Relaxed structures: CuO

In CuO, one O atom in 16 was replaced by N or Cl. All runs used one cell of 32 atoms, in which the atoms and the lattice relaxed.

N substituting for O in CuO (P42/mmc), 1 in 16, relaxed in LDA (VASP):
{"group": "I-42m", "cell": {"a": 8.079, "c": 10.1}, "sites": [["Cu", "8i", 0.1237, 0.1237, 0.6214], ["Cu", "8i", 0.1252, 0.1252, 0.1254], ["Cu", "16j", 0.1245, 0.3745, 0.8745], ["N", "2b", 0, 0, 0.5], ["O", "2a", 0, 0, 0], ["O", "4c", 0, 0.5, 0], ["O", "4d", 0, 0.5, 0.25], ["O", "4e", 0, 0, 0.2519], ["O", "8i", 0.2487, 0.2487, 0.7492], ["O", "8i", 0.2497, 0.2497, 0.9995]]}

Cl substituting for O in CuO (P42/mmc), 1 in 16, relaxed in LDA (VASP):
{"group": "I-42m", "cell": {"a": 8.175, "c": 10.257}, "sites": [["Cl", "2b", 0, 0, 0.5], ["Cu", "8i", 0.1234, 0.1234, 0.1231], ["Cu", "8i", 0.1366, 0.1366, 0.6469], ["Cu", "16j", 0.1208, 0.3726, 0.3784], ["O", "2a", 0, 0, 0], ["O", "4c", 0, 0.5, 0], ["O", "4d", 0, 0.5, 0.25], ["O", "4e", 0, 0, 0.2412], ["O", "8i", 0.2347, 0.2347, 0.2603], ["O", "8i", 0.2477, 0.2477, 0.0045]]}
